Relaxed structures: InN

In InN, one In atom in 16 was replaced by Mg or Sn. All runs used one cell of 32 atoms, in which the atoms and the lattice relaxed.

Mg substituting for In in InN (F-43m), 1 in 16, relaxed in PBE (Quantum ESPRESSO):
{"group": "I-43m", "cell": {"a": 10.069}, "sites": [["In", "6b", 0, 0, 0.5], ["In", "24g", 0.0014, 0.2477, 0.2477], ["Mg", "2a", 0, 0, 0], ["N", "8c", 0.1216, 0.1216, 0.1216], ["N", "24g", 0.1248, 0.3746, 0.3746]]}

Sn substituting for In in InN (F-43m), 1 in 16, relaxed in PBE (Quantum ESPRESSO):
{"group": "I-43m", "cell": {"a": 10.116}, "sites": [["In", "6b", 0, 0, 0.5], ["In", "24g", 0.0015, 0.2505, 0.7495], ["N", "8c", 0.1212, 0.1212, 0.1212], ["N", "24g", 0.1248, 0.3745, 0.3745], ["Sn", "2a", 0, 0, 0]]}
